Crystal record: YVSi3 (P63/mmc)

The starting structure is that of PrCrGe3 (P63/mmc), with Cr replaced by V, Pr replaced by Y, and Ge replaced by Si.

VASP relaxed the atoms and the lattice in PBE, with PBE PAW potentials (Si, V_pv, Y_sv), a 520 eV cutoff, Gaussian smearing of 0.1 eV and 5×5×5 k-points along the computed cell's own vectors. The spins are collinear and spin–orbit coupling is left out, so no moment has an orbital part. An atom's moment is the part within a sphere round it, so the atoms' moments needn't add up to the cell's.

Computing times, on virtual CPUs of a shared Intel Xeon server
Method | k-points | Work | Runs | Total CPU time
PBE (VASP) | 5×5×5 | 1 cell of 10 atoms, relaxed | 6 | 1.9 h
A total includes any relaxation, mostly from another method's geometry, and further runs for band edges, spin states, other properties or references, whose cells and meshes can differ.

The PBE formation energy is against the pure elements, each relaxed by the same method, and has no fitted corrections. In a test on known compounds, such values lay typically 0.05 eV per atom from measured enthalpies, and over 0.18 in one case of ten. It doesn't show whether the crystal is stable against other compounds.

Net spin moment of the 10-atom cell: PBE gives 0.00 μB
Formation energy: PBE gives −0.540 eV/atom
Volume: PBE gives 16.90 Å³ per atom

In PBE the state given has no atom with a moment of 0.1 μB or more, and no gap or one of under 0.1 eV. Its spins started with sizes of 2.5 μB on V. The crystal was first relaxed from a start with parallel spins, and two other patterns of signs were then tried at that geometry. Both ended with much the same moments as the first. An order that wasn't tried may lie lower. The relaxation kept the symmetry of the atoms and their starting spins. Any distortions of under 0.02 Å were then averaged out.

The crystal is hexagonal (P63/mmc). Its 10-atom cell in JSON:
{"lattice_angstrom": [[5.9823, 0.0, 0.0], [-2.9911, 5.1808, 0.0], [0.0, 0.0, 5.4533]], "species": ["Si", "Si", "Si", "Si", "Si", "Si", "V", "V", "Y", "Y"], "fractional": [[0.8009, 0.6017, 0.75], [0.6017, 0.8009, 0.25], [0.3983, 0.1991, 0.75], [0.1991, 0.3983, 0.25], [0.1991, 0.8009, 0.25], [0.8009, 0.1991, 0.75], [0.0, 0.0, 0.0], [0.0, 0.0, 0.5], [0.3333, 0.6667, 0.75], [0.6667, 0.3333, 0.25]]}

Spin moments in μB, in the same order of atoms:
PBE: 0.00 0.00 0.00 0.00 0.00 0.00 0.00 0.00 0.00 0.00